Relaxed structures: Pt

A uniaxial stress strained pure Pt along [111]. Positive strain is tensile. The atoms and the rest of the lattice relaxed, so that the only stress is the imposed one.

Pt (Fm-3m), relaxed in SCAN+rVV10 (VASP):
{"group": "Fm-3m", "cell": {"a": 3.891}, "sites": [["Pt", "4a", 0, 0, 0]]}

Pt (Fm-3m), +1% uniaxial strain along [111], relaxed in r2SCAN (our DFT code):
{"group": "R-3m", "cell": {"a": 2.775, "c": 6.893}, "sites": [["Pt", "3a", 0, 0, 0]]}

Pt (Fm-3m), +1% uniaxial strain along [111], relaxed in PBEsol (our DFT code):
{"group": "R-3m", "cell": {"a": 2.76, "c": 6.854}, "sites": [["Pt", "3a", 0, 0, 0]]}

Pt (Fm-3m), +1% uniaxial strain along [111], relaxed in SCAN+rVV10 (VASP):
{"group": "R-3m", "cell": {"a": 2.74, "c": 6.807}, "sites": [["Pt", "3a", 0, 0, 0]]}

Pt (Fm-3m), +1% uniaxial strain along [111], relaxed in r2SCAN+rVV10 (VASP):
{"group": "R-3m", "cell": {"a": 2.771, "c": 6.882}, "sites": [["Pt", "3a", 0, 0, 0]]}

Pt (Fm-3m), +2% uniaxial strain along [111], relaxed in r2SCAN (our DFT code):
{"group": "R-3m", "cell": {"a": 2.765, "c": 6.961}, "sites": [["Pt", "3a", 0, 0, 0]]}

Pt (Fm-3m), +2% uniaxial strain along [111], relaxed in PBEsol (our DFT code):
{"group": "R-3m", "cell": {"a": 2.751, "c": 6.922}, "sites": [["Pt", "3a", 0, 0, 0]]}

Pt (Fm-3m), +2% uniaxial strain along [111], relaxed in SCAN+rVV10 (VASP):
{"group": "R-3m", "cell": {"a": 2.729, "c": 6.874}, "sites": [["Pt", "3a", 0, 0, 0]]}

Pt (Fm-3m), +2% uniaxial strain along [111], relaxed in r2SCAN+rVV10 (VASP):
{"group": "R-3m", "cell": {"a": 2.761, "c": 6.95}, "sites": [["Pt", "3a", 0, 0, 0]]}

Pt (Fm-3m), +3% uniaxial strain along [111], relaxed in r2SCAN (our DFT code):
{"group": "R-3m", "cell": {"a": 2.756, "c": 7.029}, "sites": [["Pt", "3a", 0, 0, 0]]}

Pt (Fm-3m), +3% uniaxial strain along [111], relaxed in PBEsol (our DFT code):
{"group": "R-3m", "cell": {"a": 2.742, "c": 6.99}, "sites": [["Pt", "3a", 0, 0, 0]]}

Pt (Fm-3m), +3% uniaxial strain along [111], relaxed in AM05 (VASP):
{"group": "R-3m", "cell": {"a": 2.735, "c": 6.97}, "sites": [["Pt", "3a", 0, 0, 0]]}

Pt (Fm-3m), +3% uniaxial strain along [111], relaxed in SCAN+rVV10 (VASP):
{"group": "R-3m", "cell": {"a": 2.72, "c": 6.942}, "sites": [["Pt", "3a", 0, 0, 0]]}

Pt (Fm-3m), +3% uniaxial strain along [111], relaxed in r2SCAN+rVV10 (VASP):
{"group": "R-3m", "cell": {"a": 2.752, "c": 7.018}, "sites": [["Pt", "3a", 0, 0, 0]]}

Pt (Fm-3m), +3% uniaxial strain along [111], other dimensions held, relaxed in r2SCAN (our DFT code):
{"group": "R-3m", "cell": {"a": 2.786, "c": 7.029}, "sites": [["Pt", "3a", 0, 0, 0]]}

Pt (Fm-3m), +3% uniaxial strain along [111], other dimensions held, relaxed in PBEsol (our DFT code):
{"group": "R-3m", "cell": {"a": 2.77, "c": 6.99}, "sites": [["Pt", "3a", 0, 0, 0]]}

Pt (Fm-3m), +3% uniaxial strain along [111], other dimensions held, relaxed in SCAN+rVV10 (VASP):
{"group": "R-3m", "cell": {"a": 2.751, "c": 6.942}, "sites": [["Pt", "3a", 0, 0, 0]]}

Pt (Fm-3m), +3% uniaxial strain along [111], other dimensions held, relaxed in r2SCAN+rVV10 (VASP):
{"group": "R-3m", "cell": {"a": 2.782, "c": 7.018}, "sites": [["Pt", "3a", 0, 0, 0]]}
